Relaxed structures: CrPO4

In CrPO4, the spins of the Cr atoms were started parallel, alternating in sign from one plane of Cr to the next, or absent. Indices refer to the conventional cell of the ordered crystal (Cmcm). The atoms, the lattice and the sizes of the moments relaxed in each state.

CrPO4 (Cmcm), spins ferromagnetic, relaxed in PBEsol (VASP):
{"group": "Cmcm", "cell": {"a": 5.155, "b": 7.782, "c": 6.125}, "sites": [["Cr", "4a", 0, 0, 0], ["O", "8f", 0, 0.2449, 0.041], ["O", "8g", 0.2476, 0.4704, 0.25], ["P", "4c", 0, 0.3486, 0.25]]}

CrPO4 (Cmcm), spins alternating (001) planes, relaxed in PBEsol (VASP):
{"group": "Cmcm", "cell": {"a": 5.186, "b": 7.811, "c": 6.03}, "sites": [["Cr", "4a", 0, 0, 0], ["O", "8f", 0, 0.2444, 0.038], ["O", "8g", 0.2454, 0.47, 0.25], ["P", "4c", 0, 0.3482, 0.25]]}

CrPO4 (Cmcm), spins alternating (010) planes, relaxed in PBEsol (VASP):
{"group": "Cmcm", "cell": {"a": 5.155, "b": 7.777, "c": 6.124}, "sites": [["Cr", "4a", 0, 0, 0], ["O", "8f", 0, 0.245, 0.0408], ["O", "8g", 0.2477, 0.4706, 0.25], ["P", "4c", 0, 0.3487, 0.25]]}

CrPO4 (started in Cmcm), spins alternating (110) planes, relaxed in PBEsol (VASP):
{"group": "P2_1/m", "cell": {"a": 4.666, "b": 6.123, "c": 4.667, "beta": 112.95}, "sites": [["Cr", "2a", 0, 0, 0], ["O", "2e", 0.2228, 0.75, 0.282], ["O", "2e", 0.2819, 0.25, 0.2227], ["O", "4f", 0.245, 0.5409, 0.7552], ["P", "2e", 0.3487, 0.75, 0.6514]]}

CrPO4 (Cmcm), no spin, relaxed in PBEsol (VASP):
{"group": "Cmcm", "cell": {"a": 5.381, "b": 7.831, "c": 5.465}, "sites": [["Cr", "4a", 0, 0, 0], ["O", "8f", 0, 0.2409, 0.5203], ["O", "8g", 0.2325, 0.4741, 0.75], ["P", "4c", 0, 0.3511, 0.75]]}
